Relaxed structures: NaFeAs

The amount of Cu in NaFeAs was varied, by putting it in place of one Fe atom in cells of 24 and 12 atoms. In each cell the atoms and the lattice relaxed.

NaFeAs (P4/nmm), relaxed in PBEsol (GPAW):
{"group": "P4/nmm", "origin": 2, "cell": {"a": 3.871, "c": 6.865}, "sites": [["As", "2c", 0.25, 0.25, 0.8131], ["Fe", "2a", 0.25, 0.75, 0], ["Na", "2c", 0.25, 0.25, 0.3479]]}

Cu substituting for Fe in NaFeAs (P4/nmm), 12.5% Cu, spin-polarized, relaxed in PBEsol (GPAW) (doubtful):
{"group": "I-4m2", "cell": {"a": 7.82, "c": 13.82}, "sites": [["As", "8i", 0, 0.2513, 0.404], ["As", "8i", 0, 0.2567, 0.9012], ["Cu", "2a", 0, 0, 0], ["Fe", "2b", 0, 0, 0.5], ["Fe", "4f", 0, 0.5, 0.5031], ["Fe", "8g", 0.2497, 0.2497, 0.5], ["Na", "8i", 0, 0.247, 0.6758], ["Na", "8i", 0, 0.2493, 0.1734]]}

Cu substituting for Fe in NaFeAs (P4/nmm), 25% Cu, spin-polarized, relaxed in PBEsol (GPAW) (doubtful):
{"group": "I-42m", "cell": {"a": 5.556, "c": 13.849}, "sites": [["As", "8i", 0.2414, 0.2414, 0.4004], ["Cu", "2a", 0, 0, 0], ["Fe", "2b", 0, 0, 0.5], ["Fe", "4c", 0, 0.5, 0], ["Na", "8i", 0.2427, 0.2427, 0.1748]]}
